Relaxed structures: GaAl4N2P3

In GaAl4N2P3, every P atom was replaced by As or Sb. Each began in the structure of GaAl4N2P3, and the atoms and the lattice relaxed within its symmetry.

GaAl4N2P3 (I-4m2), relaxed in AM05 (VASP):
{"group": "I-4m2", "cell": {"a": 3.587, "c": 24.373}, "sites": [["Al", "4e", 0, 0, 0.1182], ["Al", "4e", 0, 0, 0.3095], ["Ga", "2b", 0, 0, 0.5], ["N", "4f", 0, 0.5, 0.654], ["P", "2c", 0, 0.5, 0.25], ["P", "4f", 0, 0.5, 0.0584]]}

GaAl4N2P3 (I-4m2), relaxed in LC-ωPBE (our DFT code):
{"group": "I-4m2", "cell": {"a": 3.551, "c": 24.403}, "sites": [["Al", "4e", 0, 0, 0.117], ["Al", "4e", 0, 0, 0.3089], ["Ga", "2b", 0, 0, 0.5], ["N", "4f", 0, 0.5, 0.6539], ["P", "2c", 0, 0.5, 0.25], ["P", "4f", 0, 0.5, 0.0579]]}

GaAl4N2P3 (I-4m2), relaxed in LDA (CP2K):
{"group": "I-4m2", "cell": {"a": 3.551, "c": 24.357}, "sites": [["Al", "4e", 0, 0, 0.1176], ["Al", "4e", 0, 0, 0.309], ["Ga", "2b", 0, 0, 0.5], ["N", "4f", 0, 0.5, 0.6539], ["P", "2c", 0, 0.5, 0.25], ["P", "4f", 0, 0.5, 0.0583]]}

GaAl4N2As3 (I-4m2), relaxed in AM05 (VASP):
{"group": "I-4m2", "cell": {"a": 3.677, "c": 24.858}, "sites": [["Al", "4e", 0, 0, 0.1224], ["Al", "4e", 0, 0, 0.3112], ["As", "2c", 0, 0.5, 0.25], ["As", "4f", 0, 0.5, 0.0603], ["Ga", "2b", 0, 0, 0.5], ["N", "4f", 0, 0.5, 0.655]]}

GaAl4N2As3 (I-4m2), relaxed in TM (VASP):
{"group": "I-4m2", "cell": {"a": 3.669, "c": 24.708}, "sites": [["Al", "4e", 0, 0, 0.1227], ["Al", "4e", 0, 0, 0.3112], ["As", "2c", 0, 0.5, 0.25], ["As", "4f", 0, 0.5, 0.0607], ["Ga", "2b", 0, 0, 0.5], ["N", "4f", 0, 0.5, 0.6551]]}

GaAl4N2As3 (I-4m2), relaxed in LC-ωPBE (our DFT code):
{"group": "I-4m2", "cell": {"a": 3.638, "c": 24.752}, "sites": [["Al", "4e", 0, 0, 0.12], ["Al", "4e", 0, 0, 0.3104], ["As", "2c", 0, 0.5, 0.25], ["As", "4f", 0, 0.5, 0.0594], ["Ga", "2b", 0, 0, 0.5], ["N", "4f", 0, 0.5, 0.6546]]}

GaAl4N2As3 (I-4m2), relaxed in LDA (CP2K):
{"group": "I-4m2", "cell": {"a": 3.636, "c": 24.855}, "sites": [["Al", "4e", 0, 0, 0.1214], ["Al", "4e", 0, 0, 0.3104], ["As", "2c", 0, 0.5, 0.25], ["As", "4f", 0, 0.5, 0.0601], ["Ga", "2b", 0, 0, 0.5], ["N", "4f", 0, 0.5, 0.6549]]}

GaAl4N2Sb3 (I-4m2), unstable to distortion according to a learned potential, relaxed in r2SCAN (our DFT code):
{"group": "I-4m2", "cell": {"a": 3.688, "c": 28.612}, "sites": [["Al", "4e", 0, 0, 0.129], ["Al", "4e", 0, 0, 0.3176], ["Ga", "2b", 0, 0, 0.5], ["N", "4f", 0, 0.5, 0.6556], ["Sb", "2c", 0, 0.5, 0.25], ["Sb", "4f", 0, 0.5, 0.0614]]}

GaAl4N2Sb3 (I-4m2), unstable to distortion according to a learned potential, relaxed in AM05 (VASP):
{"group": "I-4m2", "cell": {"a": 3.664, "c": 28.871}, "sites": [["Al", "4e", 0, 0, 0.1305], ["Al", "4e", 0, 0, 0.3178], ["Ga", "2b", 0, 0, 0.5], ["N", "4f", 0, 0.5, 0.656], ["Sb", "2c", 0, 0.5, 0.25], ["Sb", "4f", 0, 0.5, 0.0622]]}

GaAl4N2Sb3 (I-4m2), unstable to distortion according to a learned potential, relaxed in TM (VASP):
{"group": "I-4m2", "cell": {"a": 3.648, "c": 28.761}, "sites": [["Al", "4e", 0, 0, 0.1307], ["Al", "4e", 0, 0, 0.3179], ["Ga", "2b", 0, 0, 0.5], ["N", "4f", 0, 0.5, 0.6561], ["Sb", "2c", 0, 0.5, 0.25], ["Sb", "4f", 0, 0.5, 0.0625]]}

GaAl4N2Sb3 (I-4m2), unstable to distortion according to a learned potential, relaxed in HSE06 (our DFT code) (doubtful: it relaxed to a cell whose proportions differ from the given one's by over 8%):
{"group": "I-4m2", "cell": {"a": 3.788, "c": 27.19}, "sites": [["Al", "4e", 0, 0, 0.1304], ["Al", "4e", 0, 0, 0.3141], ["Ga", "2b", 0, 0, 0.5], ["N", "4f", 0, 0.5, 0.6569], ["Sb", "2c", 0, 0.5, 0.25], ["Sb", "4f", 0, 0.5, 0.0625]]}

GaAl4N2Sb3 (I-4m2), unstable to distortion according to a learned potential, relaxed in LDA (CP2K):
{"group": "I-4m2", "cell": {"a": 3.642, "c": 28.55}, "sites": [["Al", "4e", 0, 0, 0.1291], ["Al", "4e", 0, 0, 0.317], ["Ga", "2b", 0, 0, 0.5], ["N", "4f", 0, 0.5, 0.6558], ["Sb", "2c", 0, 0.5, 0.25], ["Sb", "4f", 0, 0.5, 0.0619]]}

GaAl4N2As3 (I-4m2), held on the lattice of GaAl4N2P3, relaxed in AM05 (VASP):
{"group": "I-4m2", "cell": {"a": 3.587, "c": 24.374}, "sites": [["Al", "4e", 0, 0, 0.1232], ["Al", "4e", 0, 0, 0.3117], ["As", "2c", 0, 0.5, 0.25], ["As", "4f", 0, 0.5, 0.0606], ["Ga", "2b", 0, 0, 0.5], ["N", "4f", 0, 0.5, 0.6551]]}

GaAl4N2As3 (I-4m2), held on the lattice of GaAl4N2P3, relaxed in TM (VASP):
{"group": "I-4m2", "cell": {"a": 3.579, "c": 24.301}, "sites": [["Al", "4e", 0, 0, 0.1234], ["Al", "4e", 0, 0, 0.3117], ["As", "2c", 0, 0.5, 0.25], ["As", "4f", 0, 0.5, 0.0608], ["Ga", "2b", 0, 0, 0.5], ["N", "4f", 0, 0.5, 0.6552]]}

GaAl4N2As3 (I-4m2), held on the lattice of GaAl4N2P3, relaxed in LDA (CP2K):
{"group": "I-4m2", "cell": {"a": 3.551, "c": 24.355}, "sites": [["Al", "4e", 0, 0, 0.1224], ["Al", "4e", 0, 0, 0.311], ["As", "2c", 0, 0.5, 0.25], ["As", "4f", 0, 0.5, 0.0605], ["Ga", "2b", 0, 0, 0.5], ["N", "4f", 0, 0.5, 0.6551]]}
